Relaxed structures: Ge11Si

In Ge11Si, every Si atom was replaced by C or Sn. Each began in the structure of Ge11Si, and the atoms and the lattice relaxed within its symmetry.

Ge11Si (P3m1), relaxed in r2SCAN (VASP):
{"group": "P3m1", "cell": {"a": 3.998, "c": 19.583}, "sites": [["Ge", "1a", 0, 0, 0.0001], ["Ge", "1a", 0, 0, 0.3773], ["Ge", "1a", 0, 0, 0.8746], ["Ge", "1b", "1/3", "2/3", 0.0422], ["Ge", "1b", "1/3", "2/3", 0.1676], ["Ge", "1b", "1/3", "2/3", 0.5392], ["Ge", "1b", "1/3", "2/3", 0.6649], ["Ge", "1c", "2/3", "1/3", 0.2097], ["Ge", "1c", "2/3", "1/3", 0.335], ["Ge", "1c", "2/3", "1/3", 0.707], ["Ge", "1c", "2/3", "1/3", 0.8325], ["Si", "1a", 0, 0, 0.4999]]}

Ge11Si (P3m1), relaxed in PBEsol (Quantum ESPRESSO):
{"group": "P3m1", "cell": {"a": 3.995, "c": 19.565}, "sites": [["Ge", "1a", 0, 0, 0], ["Ge", "1a", 0, 0, 0.3773], ["Ge", "1a", 0, 0, 0.8746], ["Ge", "1b", "1/3", "2/3", 0.0421], ["Ge", "1b", "1/3", "2/3", 0.1676], ["Ge", "1b", "1/3", "2/3", 0.5391], ["Ge", "1b", "1/3", "2/3", 0.6649], ["Ge", "1c", "2/3", "1/3", 0.2097], ["Ge", "1c", "2/3", "1/3", 0.3351], ["Ge", "1c", "2/3", "1/3", 0.707], ["Ge", "1c", "2/3", "1/3", 0.8325], ["Si", "1a", 0, 0, 0.5]]}

Ge11Si (P3m1), relaxed in LDA (GPAW):
{"group": "P3m1", "cell": {"a": 3.968, "c": 19.428}, "sites": [["Ge", "1a", 0, 0, 0], ["Ge", "1a", 0, 0, 0.3772], ["Ge", "1a", 0, 0, 0.8746], ["Ge", "1b", "1/3", "2/3", 0.0421], ["Ge", "1b", "1/3", "2/3", 0.1675], ["Ge", "1b", "1/3", "2/3", 0.5393], ["Ge", "1b", "1/3", "2/3", 0.6651], ["Ge", "1c", "2/3", "1/3", 0.2096], ["Ge", "1c", "2/3", "1/3", 0.3349], ["Ge", "1c", "2/3", "1/3", 0.7071], ["Ge", "1c", "2/3", "1/3", 0.8325], ["Si", "1a", 0, 0, 0.5]]}

Ge11Si (P3m1), relaxed in r2SCAN+D3(BJ) (VASP):
{"group": "P3m1", "cell": {"a": 3.985, "c": 19.516}, "sites": [["Ge", "1a", 0, 0, 0], ["Ge", "1a", 0, 0, 0.3772], ["Ge", "1a", 0, 0, 0.8746], ["Ge", "1b", "1/3", "2/3", 0.0421], ["Ge", "1b", "1/3", "2/3", 0.1676], ["Ge", "1b", "1/3", "2/3", 0.5393], ["Ge", "1b", "1/3", "2/3", 0.665], ["Ge", "1c", "2/3", "1/3", 0.2096], ["Ge", "1c", "2/3", "1/3", 0.335], ["Ge", "1c", "2/3", "1/3", 0.7071], ["Ge", "1c", "2/3", "1/3", 0.8325], ["Si", "1a", 0, 0, 0.5]]}

Ge11C (P3m1), relaxed in r2SCAN (VASP):
{"group": "P3m1", "cell": {"a": 3.908, "c": 19.138}, "sites": [["C", "1a", 0, 0, 0.4963], ["Ge", "1a", 0, 0, 0.0001], ["Ge", "1a", 0, 0, 0.3924], ["Ge", "1a", 0, 0, 0.8721], ["Ge", "1b", "1/3", "2/3", 0.0453], ["Ge", "1b", "1/3", "2/3", 0.1732], ["Ge", "1b", "1/3", "2/3", 0.5257], ["Ge", "1b", "1/3", "2/3", 0.6542], ["Ge", "1c", "2/3", "1/3", 0.2187], ["Ge", "1c", "2/3", "1/3", 0.3461], ["Ge", "1c", "2/3", "1/3", 0.6989], ["Ge", "1c", "2/3", "1/3", 0.827]]}

Ge11C (P3m1), relaxed in PBEsol (Quantum ESPRESSO):
{"group": "P3m1", "cell": {"a": 3.9, "c": 19.139}, "sites": [["C", "1a", 0, 0, 0.497], ["Ge", "1a", 0, 0, 0.3933], ["Ge", "1a", 0, 0, 0.872], ["Ge", "1a", 0, 0, 0.9998], ["Ge", "1b", "1/3", "2/3", 0.0455], ["Ge", "1b", "1/3", "2/3", 0.1732], ["Ge", "1b", "1/3", "2/3", 0.525], ["Ge", "1b", "1/3", "2/3", 0.6535], ["Ge", "1c", "2/3", "1/3", 0.2192], ["Ge", "1c", "2/3", "1/3", 0.3464], ["Ge", "1c", "2/3", "1/3", 0.6986], ["Ge", "1c", "2/3", "1/3", 0.8265]]}

Ge11C (P3m1), relaxed in LDA (GPAW):
{"group": "P3m1", "cell": {"a": 3.871, "c": 19.006}, "sites": [["C", "1a", 0, 0, 0.4972], ["Ge", "1a", 0, 0, 0.3932], ["Ge", "1a", 0, 0, 0.872], ["Ge", "1a", 0, 0, 0.9998], ["Ge", "1b", "1/3", "2/3", 0.0455], ["Ge", "1b", "1/3", "2/3", 0.1732], ["Ge", "1b", "1/3", "2/3", 0.5252], ["Ge", "1b", "1/3", "2/3", 0.6534], ["Ge", "1c", "2/3", "1/3", 0.2192], ["Ge", "1c", "2/3", "1/3", 0.3464], ["Ge", "1c", "2/3", "1/3", 0.6985], ["Ge", "1c", "2/3", "1/3", 0.8264]]}

Ge11C (P3m1), relaxed in r2SCAN+D3(BJ) (VASP):
{"group": "P3m1", "cell": {"a": 3.9, "c": 19.087}, "sites": [["C", "1a", 0, 0, 0.4963], ["Ge", "1a", 0, 0, 0.0001], ["Ge", "1a", 0, 0, 0.3918], ["Ge", "1a", 0, 0, 0.8722], ["Ge", "1b", "1/3", "2/3", 0.0452], ["Ge", "1b", "1/3", "2/3", 0.173], ["Ge", "1b", "1/3", "2/3", 0.5263], ["Ge", "1b", "1/3", "2/3", 0.6546], ["Ge", "1c", "2/3", "1/3", 0.2184], ["Ge", "1c", "2/3", "1/3", 0.3458], ["Ge", "1c", "2/3", "1/3", 0.6992], ["Ge", "1c", "2/3", "1/3", 0.8272]]}

Ge11Sn (P3m1), relaxed in r2SCAN (VASP):
{"group": "P3m1", "cell": {"a": 4.07, "c": 19.959}, "sites": [["Ge", "1a", 0, 0, 0.3669], ["Ge", "1a", 0, 0, 0.8766], ["Ge", "1a", 0, 0, 0.9999], ["Ge", "1b", "1/3", "2/3", 0.0399], ["Ge", "1b", "1/3", "2/3", 0.1633], ["Ge", "1b", "1/3", "2/3", 0.5507], ["Ge", "1b", "1/3", "2/3", 0.6733], ["Ge", "1c", "2/3", "1/3", 0.2033], ["Ge", "1c", "2/3", "1/3", 0.3267], ["Ge", "1c", "2/3", "1/3", 0.7133], ["Ge", "1c", "2/3", "1/3", 0.8366], ["Sn", "1a", 0, 0, 0.4996]]}

Ge11Sn (P3m1), relaxed in PBEsol (Quantum ESPRESSO):
{"group": "P3m1", "cell": {"a": 4.066, "c": 19.935}, "sites": [["Ge", "1a", 0, 0, 0.0001], ["Ge", "1a", 0, 0, 0.3666], ["Ge", "1a", 0, 0, 0.8767], ["Ge", "1b", "1/3", "2/3", 0.0399], ["Ge", "1b", "1/3", "2/3", 0.1634], ["Ge", "1b", "1/3", "2/3", 0.5508], ["Ge", "1b", "1/3", "2/3", 0.6734], ["Ge", "1c", "2/3", "1/3", 0.2032], ["Ge", "1c", "2/3", "1/3", 0.3266], ["Ge", "1c", "2/3", "1/3", 0.7134], ["Ge", "1c", "2/3", "1/3", 0.8368], ["Sn", "1a", 0, 0, 0.499]]}

Ge11Sn (P3m1), relaxed in LDA (GPAW):
{"group": "P3m1", "cell": {"a": 4.034, "c": 19.773}, "sites": [["Ge", "1a", 0, 0, 0.0001], ["Ge", "1a", 0, 0, 0.367], ["Ge", "1a", 0, 0, 0.8766], ["Ge", "1b", "1/3", "2/3", 0.04], ["Ge", "1b", "1/3", "2/3", 0.1635], ["Ge", "1b", "1/3", "2/3", 0.5504], ["Ge", "1b", "1/3", "2/3", 0.6732], ["Ge", "1c", "2/3", "1/3", 0.2033], ["Ge", "1c", "2/3", "1/3", 0.3268], ["Ge", "1c", "2/3", "1/3", 0.7133], ["Ge", "1c", "2/3", "1/3", 0.8367], ["Sn", "1a", 0, 0, 0.499]]}

Ge11Sn (P3m1), relaxed in r2SCAN+D3(BJ) (VASP):
{"group": "P3m1", "cell": {"a": 4.054, "c": 19.891}, "sites": [["Ge", "1a", 0, 0, 0], ["Ge", "1a", 0, 0, 0.3669], ["Ge", "1a", 0, 0, 0.8767], ["Ge", "1b", "1/3", "2/3", 0.0399], ["Ge", "1b", "1/3", "2/3", 0.1633], ["Ge", "1b", "1/3", "2/3", 0.5506], ["Ge", "1b", "1/3", "2/3", 0.6732], ["Ge", "1c", "2/3", "1/3", 0.2033], ["Ge", "1c", "2/3", "1/3", 0.3267], ["Ge", "1c", "2/3", "1/3", 0.7133], ["Ge", "1c", "2/3", "1/3", 0.8366], ["Sn", "1a", 0, 0, 0.4994]]}
